Relaxed structures: Pt3In

A uniaxial stress strained Pt3In along [001]. Positive strain is tensile. The atoms and the rest of the lattice relaxed, so that the only stress is the imposed one.

Pt3In (Pm-3m), relaxed in vdW-DF3-opt1 (Quantum ESPRESSO):
{"group": "Pm-3m", "cell": {"a": 4.007}, "sites": [["In", "1a", 0, 0, 0], ["Pt", "3c", 0, 0.5, 0.5]]}

Pt3In (Pm-3m), +1.2% uniaxial strain along [001], relaxed in r2SCAN (our DFT code):
{"group": "P4/mmm", "cell": {"a": 3.997, "c": 4.062}, "sites": [["In", "1a", 0, 0, 0], ["Pt", "1c", 0.5, 0.5, 0], ["Pt", "2e", 0, 0.5, 0.5]]}

Pt3In (Pm-3m), +1.2% uniaxial strain along [001], relaxed in PBEsol (our DFT code):
{"group": "P4/mmm", "cell": {"a": 3.975, "c": 4.041}, "sites": [["In", "1a", 0, 0, 0], ["Pt", "1c", 0.5, 0.5, 0], ["Pt", "2e", 0, 0.5, 0.5]]}

Pt3In (Pm-3m), +1.2% uniaxial strain along [001], relaxed in LDA (GPAW):
{"group": "P4/mmm", "cell": {"a": 3.943, "c": 4.009}, "sites": [["In", "1a", 0, 0, 0], ["Pt", "1c", 0.5, 0.5, 0], ["Pt", "2e", 0, 0.5, 0.5]]}

Pt3In (Pm-3m), +1.2% uniaxial strain along [001], relaxed in r2SCAN+SOC (our DFT code):
{"group": "P4/mmm", "cell": {"a": 3.995, "c": 4.061}, "sites": [["In", "1a", 0, 0, 0], ["Pt", "1c", 0.5, 0.5, 0], ["Pt", "2e", 0, 0.5, 0.5]]}

Pt3In (Pm-3m), +1.2% uniaxial strain along [001], relaxed in HSE06 (our DFT code):
{"group": "P4/mmm", "cell": {"a": 3.988, "c": 4.053}, "sites": [["In", "1a", 0, 0, 0], ["Pt", "1c", 0.5, 0.5, 0], ["Pt", "2e", 0, 0.5, 0.5]]}

Pt3In (Pm-3m), +2.4% uniaxial strain along [001], relaxed in r2SCAN (our DFT code):
{"group": "P4/mmm", "cell": {"a": 3.98, "c": 4.11}, "sites": [["In", "1a", 0, 0, 0], ["Pt", "1c", 0.5, 0.5, 0], ["Pt", "2e", 0, 0.5, 0.5]]}

Pt3In (Pm-3m), +2.4% uniaxial strain along [001], relaxed in PBEsol (our DFT code):
{"group": "P4/mmm", "cell": {"a": 3.959, "c": 4.089}, "sites": [["In", "1a", 0, 0, 0], ["Pt", "1c", 0.5, 0.5, 0], ["Pt", "2e", 0, 0.5, 0.5]]}

Pt3In (Pm-3m), +2.4% uniaxial strain along [001], relaxed in LDA (GPAW):
{"group": "P4/mmm", "cell": {"a": 3.926, "c": 4.056}, "sites": [["In", "1a", 0, 0, 0], ["Pt", "1c", 0.5, 0.5, 0], ["Pt", "2e", 0, 0.5, 0.5]]}

Pt3In (Pm-3m), +2.4% uniaxial strain along [001], relaxed in r2SCAN+SOC (our DFT code):
{"group": "P4/mmm", "cell": {"a": 3.978, "c": 4.109}, "sites": [["In", "1a", 0, 0, 0], ["Pt", "1c", 0.5, 0.5, 0], ["Pt", "2e", 0, 0.5, 0.5]]}

Pt3In (Pm-3m), +2.4% uniaxial strain along [001], relaxed in HSE06 (our DFT code):
{"group": "P4/mmm", "cell": {"a": 3.972, "c": 4.102}, "sites": [["In", "1a", 0, 0, 0], ["Pt", "1c", 0.5, 0.5, 0], ["Pt", "2e", 0, 0.5, 0.5]]}

Pt3In (Pm-3m), +3.6% uniaxial strain along [001], relaxed in r2SCAN (our DFT code):
{"group": "P4/mmm", "cell": {"a": 3.964, "c": 4.159}, "sites": [["In", "1a", 0, 0, 0], ["Pt", "1c", 0.5, 0.5, 0], ["Pt", "2e", 0, 0.5, 0.5]]}

Pt3In (Pm-3m), +3.6% uniaxial strain along [001], relaxed in PBEsol (our DFT code):
{"group": "P4/mmm", "cell": {"a": 3.943, "c": 4.137}, "sites": [["In", "1a", 0, 0, 0], ["Pt", "1c", 0.5, 0.5, 0], ["Pt", "2e", 0, 0.5, 0.5]]}

Pt3In (Pm-3m), +3.6% uniaxial strain along [001], relaxed in LDA (GPAW):
{"group": "P4/mmm", "cell": {"a": 3.91, "c": 4.104}, "sites": [["In", "1a", 0, 0, 0], ["Pt", "1c", 0.5, 0.5, 0], ["Pt", "2e", 0, 0.5, 0.5]]}

Pt3In (Pm-3m), +3.6% uniaxial strain along [001], relaxed in vdW-DF3-opt1 (Quantum ESPRESSO):
{"group": "P4/mmm", "cell": {"a": 3.957, "c": 4.152}, "sites": [["In", "1a", 0, 0, 0], ["Pt", "1c", 0.5, 0.5, 0], ["Pt", "2e", 0, 0.5, 0.5]]}

Pt3In (Pm-3m), +3.6% uniaxial strain along [001], relaxed in r2SCAN+SOC (our DFT code):
{"group": "P4/mmm", "cell": {"a": 3.962, "c": 4.158}, "sites": [["In", "1a", 0, 0, 0], ["Pt", "1c", 0.5, 0.5, 0], ["Pt", "2e", 0, 0.5, 0.5]]}

Pt3In (Pm-3m), +3.6% uniaxial strain along [001], relaxed in HSE06 (our DFT code):
{"group": "P4/mmm", "cell": {"a": 3.956, "c": 4.15}, "sites": [["In", "1a", 0, 0, 0], ["Pt", "1c", 0.5, 0.5, 0], ["Pt", "2e", 0, 0.5, 0.5]]}

Pt3In (Pm-3m), +3.6% uniaxial strain along [001], other dimensions held, relaxed in r2SCAN (our DFT code):
{"group": "P4/mmm", "cell": {"a": 4.014, "c": 4.159}, "sites": [["In", "1a", 0, 0, 0], ["Pt", "1c", 0.5, 0.5, 0], ["Pt", "2e", 0, 0.5, 0.5]]}

Pt3In (Pm-3m), +3.6% uniaxial strain along [001], other dimensions held, relaxed in PBEsol (our DFT code):
{"group": "P4/mmm", "cell": {"a": 3.993, "c": 4.137}, "sites": [["In", "1a", 0, 0, 0], ["Pt", "1c", 0.5, 0.5, 0], ["Pt", "2e", 0, 0.5, 0.5]]}

Pt3In (Pm-3m), +3.6% uniaxial strain along [001], other dimensions held, relaxed in LDA (GPAW):
{"group": "P4/mmm", "cell": {"a": 3.961, "c": 4.104}, "sites": [["In", "1a", 0, 0, 0], ["Pt", "1c", 0.5, 0.5, 0], ["Pt", "2e", 0, 0.5, 0.5]]}

Pt3In (Pm-3m), +3.6% uniaxial strain along [001], other dimensions held, relaxed in r2SCAN+SOC (our DFT code):
{"group": "P4/mmm", "cell": {"a": 4.013, "c": 4.158}, "sites": [["In", "1a", 0, 0, 0], ["Pt", "1c", 0.5, 0.5, 0], ["Pt", "2e", 0, 0.5, 0.5]]}

Pt3In (Pm-3m), +3.6% uniaxial strain along [001], other dimensions held, relaxed in HSE06 (our DFT code):
{"group": "P4/mmm", "cell": {"a": 4.005, "c": 4.15}, "sites": [["In", "1a", 0, 0, 0], ["Pt", "1c", 0.5, 0.5, 0], ["Pt", "2e", 0, 0.5, 0.5]]}
